Relaxed structures: Hf2ZrTi2N5

In Hf2ZrTi2N5, one Ti atom in 6 was replaced by Nb, Mo or Sn. All runs used one cell of 30 atoms, in which the atoms and the lattice relaxed.

Nb substituting for Ti in Hf2ZrTi2N5 (C2/m), 1 in 6, relaxed in r2SCAN:
30
Lattice="4.9836 0 -4.9581 5.0025 0 4.977 -0.0095 -6.6714 -4.9675" pbc="T T T"
N 5.994 -4.444 -6.984
N 2.952 -4.385 -5.947
Zr 4.991 -4.451 -4.963
N 4.987 -2.227 -4.961
N 7.014 -4.443 -3.96
Ti 2.039 -4.457 -3.928
Ti 7.032 -2.215 -3.918
Hf 8.966 -4.448 -2.997
Hf 3.973 -2.223 -3.006
N 3.999 0 -2.99
N 3.971 -4.445 -2.94
Hf 6.004 -4.453 -1.953
Hf 1.011 -2.219 -1.963
N 6.004 -2.227 -2.017
Hf 5.997 0 -1.946
Ti 2.939 -4.455 -1.014
N 2.962 -2.286 -0.98
Ti 7.932 -2.217 -1.005
Nb 2.936 0 -1.013
N 7.955 0 -0.966
N 4.996 -4.444 0.006
Zr 5 -2.221 0.004
Zr 0.031 0 -0.016
N 5.04 0 0.032
N 7.024 -2.228 1.008
N 2.005 0 1.04
Ti 7.047 0 1.078
N 3.98 -2.226 2.028
Hf 3.969 0 1.958
N 5.956 0 2.912

Nb substituting for Ti in Hf2ZrTi2N5 (C2/m), 1 in 6, relaxed in PBEsol:
30
Lattice="4.9464 0 -4.9251 4.9644 0 4.943 -0.009 -6.6314 -4.934" pbc="T T T"
N 5.965 -4.419 -6.936
N 2.927 -4.37 -5.899
Zr 4.952 -4.422 -4.928
N 4.949 -2.213 -4.928
Ti 2.021 -4.427 -3.918
N 6.964 -4.418 -3.945
Ti 6.976 -2.204 -3.909
Hf 8.901 -4.42 -2.967
Hf 3.946 -2.211 -2.976
N 3.949 0 -2.963
N 3.926 -4.419 -2.919
Hf 5.954 -4.422 -1.951
Hf 0.999 -2.209 -1.96
N 5.974 -2.212 -2.002
Hf 5.952 0 -1.945
Ti 2.922 -4.424 -0.994
N 2.936 -2.261 -0.965
Ti 7.878 -2.208 -0.985
Nb 2.926 0 -0.992
N 7.892 0 -0.952
N 4.958 -4.418 0.006
Zr 4.961 -2.209 0.006
Zr 0.018 0 -0.011
N 4.998 0 0.03
N 6.973 -2.214 0.989
N 1.996 0 1.019
Ti 6.987 0 1.041
N 3.935 -2.212 2.015
Hf 3.945 0 1.959
N 5.938 0 2.901

Mo substituting for Ti in Hf2ZrTi2N5 (C2/m), 1 in 6, relaxed in r2SCAN:
30
Lattice="4.971 0 -4.9504 4.994 0 4.9734 -0.0115 -6.6669 -4.9619" pbc="T T T"
N 5.979 -4.438 -6.977
N 2.945 -4.363 -5.93
Zr 4.978 -4.449 -4.958
N 4.98 -2.225 -4.949
Ti 2.031 -4.453 -3.924
N 6.997 -4.443 -3.946
Ti 7.013 -2.213 -3.913
Hf 8.943 -4.453 -2.977
Hf 3.96 -2.214 -2.989
N 3.987 0 -2.996
N 3.964 -4.441 -2.936
Hf 1.019 -2.206 -1.956
N 5.991 -2.229 -2.015
Hf 6.002 -4.461 -1.944
Hf 5.968 0 -1.932
Ti 2.93 -4.509 -1.005
N 2.956 -2.304 -0.969
Ti 7.912 -2.157 -0.994
Mo 2.911 0 -1.02
N 7.943 0 -0.957
N 4.992 -4.442 0.013
Zr 4.989 -2.218 0.004
Zr 0.06 0 -0.028
N 5.016 0 0.032
N 7.008 -2.224 1.016
N 1.995 0 1.038
Ti 7.046 0 1.072
Hf 3.945 0 1.94
N 3.976 -2.226 2.026
N 5.941 0 2.889

Mo substituting for Ti in Hf2ZrTi2N5 (C2/m), 1 in 6, relaxed in PBEsol:
30
Lattice="4.9362 0 -4.9162 4.9565 0 4.9364 -0.0101 -6.6268 -4.9263" pbc="T T T"
N 5.951 -4.413 -6.927
N 2.92 -4.353 -5.881
Zr 4.941 -4.424 -4.923
N 4.945 -2.213 -4.915
Ti 2.013 -4.432 -3.905
N 6.948 -4.414 -3.933
Ti 6.96 -2.195 -3.895
Hf 8.881 -4.424 -2.953
Hf 3.935 -2.203 -2.964
N 3.94 0 -2.963
N 3.922 -4.415 -2.916
Hf 1.005 -2.198 -1.952
N 5.961 -2.214 -2.001
Hf 5.951 -4.428 -1.942
Hf 5.927 0 -1.932
Ti 2.916 -4.478 -0.992
N 2.93 -2.273 -0.955
Ti 7.862 -2.149 -0.982
Mo 2.905 0 -0.996
N 7.884 0 -0.945
N 4.955 -4.414 0.011
Zr 4.951 -2.203 0.003
Zr 0.045 0 -0.023
N 4.978 0 0.028
N 6.959 -2.213 0.994
N 1.988 0 1.014
Ti 6.989 0 1.045
Hf 3.925 0 1.939
N 3.932 -2.212 2.01
N 5.926 0 2.881

Sn substituting for Ti in Hf2ZrTi2N5 (C2/m), 1 in 6, relaxed in r2SCAN:
30
Lattice="4.9912 0 -4.9866 5.007 0 5.0024 -0.0079 -6.7233 -4.9945" pbc="T T T"
N 6.011 -4.499 -7.026
N 2.957 -4.5 -5.977
Zr 5.048 -4.441 -4.984
N 4.998 -2.22 -4.989
N 7.026 -4.526 -3.978
Ti 2.009 -4.375 -3.916
Ti 7.008 -2.348 -3.908
Hf 3.98 -2.288 -3.051
N 3.972 -4.498 -2.957
Hf 8.979 -4.435 -3.043
N 3.962 0 -2.947
Hf 5.984 -4.432 -1.971
Hf 0.984 -2.291 -1.979
N 6.019 -2.224 -2.031
Hf 6.04 0 -1.954
Ti 2.96 -4.57 -0.993
N 2.965 -2.223 -0.983
Ti 7.959 -2.153 -0.985
Sn 2.961 0 -0.978
N 7.977 0 -1.013
N 5.006 -4.503 0.005
Zr 5.056 -2.282 0.01
N 4.981 0 0.003
Zr 9.938 0 -0.001
Ti 7.083 0 0.918
N 7.034 -2.197 1.017
N 2.021 0 0.995
N 3.98 -2.225 2.038
Hf 3.965 0 2.019
N 6.032 0 2.959

Sn substituting for Ti in Hf2ZrTi2N5 (C2/m), 1 in 6, relaxed in PBEsol:
30
Lattice="4.9605 0 -4.9561 4.9767 0 4.9723 -0.0081 -6.6818 -4.9642" pbc="T T T"
N 5.986 -4.469 -6.976
N 2.937 -4.447 -5.932
Zr 5.007 -4.417 -4.952
N 4.967 -2.209 -4.96
N 6.987 -4.49 -3.965
Ti 1.995 -4.353 -3.901
Ti 6.964 -2.328 -3.892
Hf 8.933 -4.414 -3.015
Hf 3.964 -2.268 -3.023
N 3.934 -4.467 -2.939
N 3.936 0 -2.948
Hf 5.946 -4.409 -1.967
Hf 0.977 -2.272 -1.975
N 5.994 -2.213 -2.012
Hf 5.998 0 -1.946
Ti 2.945 -4.542 -0.988
N 2.945 -2.235 -0.968
Ti 7.913 -2.139 -0.98
Sn 2.948 0 -0.97
N 7.922 0 -0.988
N 4.975 -4.473 0.004
Zr 5.015 -2.265 0.012
N 4.972 0 0.017
Zr 9.889 0 -0.006
Ti 7.032 0 0.924
N 6.995 -2.192 0.999
N 1.999 0 0.994
N 3.942 -2.215 2.025
Hf 3.938 0 2.012
N 5.996 0 2.926
